Relaxed structures: LaTaN2O

A uniaxial stress strained LaTaN2O along [100]. Positive strain is tensile. The atoms and the rest of the lattice relaxed, so that the only stress is the imposed one.

LaTaN2O (Fmmm), -3% uniaxial strain along [100], relaxed in r2SCAN (VASP):
{"group": "Fmmm", "cell": {"a": 7.678, "b": 8.086, "c": 8.322}, "sites": [["La", "8i", 0, 0, 0.2472], ["N", "8f", 0.25, 0.25, 0.25], ["N", "8g", 0.1895, 0, 0], ["O", "8h", 0, 0.1843, 0.5], ["Ta", "8e", 0.25, 0.25, 0]]}

LaTaN2O (Fmmm), -3% uniaxial strain along [100], relaxed in PBEsol (VASP):
{"group": "Fmmm", "cell": {"a": 7.62, "b": 8.029, "c": 8.297}, "sites": [["La", "8i", 0, 0, 0.2475], ["N", "8f", 0.25, 0.25, 0.25], ["N", "8g", 0.1862, 0, 0], ["O", "8h", 0, 0.18, 0.5], ["Ta", "8e", 0.25, 0.25, 0]]}

LaTaN2O (Fmmm), -3% uniaxial strain along [100], relaxed in HSE06 (VASP):
{"group": "Fmmm", "cell": {"a": 7.65, "b": 8.054, "c": 8.29}, "sites": [["La", "8i", 0, 0, 0.2474], ["N", "8f", 0.25, 0.25, 0.25], ["N", "8g", 0.1897, 0, 0], ["O", "8h", 0, 0.1843, 0.5], ["Ta", "8e", 0.25, 0.25, 0]]}

LaTaN2O (Fmmm), -1.5% uniaxial strain along [100], relaxed in r2SCAN (VASP):
{"group": "Fmmm", "cell": {"a": 7.797, "b": 8.059, "c": 8.298}, "sites": [["La", "8i", 0, 0, 0.2466], ["N", "8f", 0.25, 0.25, 0.25], ["N", "8g", 0.1895, 0, 0], ["O", "8h", 0, 0.1868, 0.5], ["Ta", "8e", 0.25, 0.25, 0]]}

LaTaN2O (Fmmm), -1.5% uniaxial strain along [100], relaxed in PBEsol (VASP):
{"group": "Fmmm", "cell": {"a": 7.738, "b": 8.001, "c": 8.275}, "sites": [["La", "8i", 0, 0, 0.2469], ["N", "8f", 0.25, 0.25, 0.25], ["N", "8g", 0.1861, 0, 0], ["O", "8h", 0, 0.1827, 0.5], ["Ta", "8e", 0.25, 0.25, 0]]}

LaTaN2O (Fmmm), -1.5% uniaxial strain along [100], relaxed in HSE06 (VASP):
{"group": "Fmmm", "cell": {"a": 7.768, "b": 8.028, "c": 8.266}, "sites": [["La", "8i", 0, 0, 0.2467], ["N", "8f", 0.25, 0.25, 0.25], ["N", "8g", 0.1897, 0, 0], ["O", "8h", 0, 0.1867, 0.5], ["Ta", "8e", 0.25, 0.25, 0]]}

LaTaN2O (Fmmm), +1.5% uniaxial strain along [100], relaxed in r2SCAN (VASP):
{"group": "Fmmm", "cell": {"a": 8.005, "b": 8.035, "c": 8.25}, "sites": [["La", "8i", 0, 0, 0.2454], ["N", "8f", 0.25, 0.25, 0.25], ["N", "8h", 0, 0.1888, 0], ["O", "8g", 0.1901, 0, 0.5], ["Ta", "8e", 0.25, 0.25, 0]]}

LaTaN2O (Fmmm), +1.5% uniaxial strain along [100], relaxed in PBEsol (VASP):
{"group": "Fmmm", "cell": {"a": 7.946, "b": 7.974, "c": 8.229}, "sites": [["La", "8i", 0, 0, 0.2457], ["N", "8f", 0.25, 0.25, 0.25], ["N", "8h", 0, 0.1854, 0], ["O", "8g", 0.1867, 0, 0.5], ["Ta", "8e", 0.25, 0.25, 0]]}

LaTaN2O (Fmmm), +1.5% uniaxial strain along [100], relaxed in HSE06 (VASP):
{"group": "Fmmm", "cell": {"a": 7.976, "b": 8.005, "c": 8.219}, "sites": [["La", "8i", 0, 0, 0.2454], ["N", "8f", 0.25, 0.25, 0.25], ["N", "8h", 0, 0.189, 0], ["O", "8g", 0.19, 0, 0.5], ["Ta", "8e", 0.25, 0.25, 0]]}

LaTaN2O (Fmmm), +3% uniaxial strain along [100], relaxed in r2SCAN (VASP):
{"group": "Fmmm", "cell": {"a": 7.978, "b": 8.153, "c": 8.227}, "sites": [["La", "8i", 0, 0, 0.2447], ["N", "8f", 0.25, 0.25, 0.25], ["N", "8h", 0, 0.1882, 0], ["O", "8g", 0.191, 0, 0.5], ["Ta", "8e", 0.25, 0.25, 0]]}

LaTaN2O (Fmmm), +3% uniaxial strain along [100], relaxed in PBEsol (VASP):
{"group": "Fmmm", "cell": {"a": 7.918, "b": 8.092, "c": 8.207}, "sites": [["La", "8i", 0, 0, 0.2451], ["N", "8f", 0.25, 0.25, 0.25], ["N", "8h", 0, 0.1848, 0], ["O", "8g", 0.188, 0, 0.5], ["Ta", "8e", 0.25, 0.25, 0]]}

LaTaN2O (Fmmm), +3% uniaxial strain along [100], other dimensions held, relaxed in r2SCAN (VASP):
{"group": "Fmmm", "cell": {"a": 8.032, "b": 8.153, "c": 8.274}, "sites": [["La", "8i", 0, 0, 0.2447], ["N", "8f", 0.25, 0.25, 0.25], ["N", "8h", 0, 0.1892, 0], ["O", "8g", 0.1915, 0, 0.5], ["Ta", "8e", 0.25, 0.25, 0]]}

LaTaN2O (Fmmm), +3% uniaxial strain along [100], other dimensions held, relaxed in PBEsol (VASP):
{"group": "Fmmm", "cell": {"a": 7.973, "b": 8.092, "c": 8.251}, "sites": [["La", "8i", 0, 0, 0.245], ["N", "8f", 0.25, 0.25, 0.25], ["N", "8h", 0, 0.1859, 0], ["O", "8g", 0.1884, 0, 0.5], ["Ta", "8e", 0.25, 0.25, 0]]}

LaTaN2O (Fmmm), +3% uniaxial strain along [100], other dimensions held, relaxed in HSE06 (VASP):
{"group": "Fmmm", "cell": {"a": 8.003, "b": 8.123, "c": 8.243}, "sites": [["La", "8i", 0, 0, 0.2447], ["N", "8f", 0.25, 0.25, 0.25], ["N", "8h", 0, 0.1894, 0], ["O", "8g", 0.1916, 0, 0.5], ["Ta", "8e", 0.25, 0.25, 0]]}
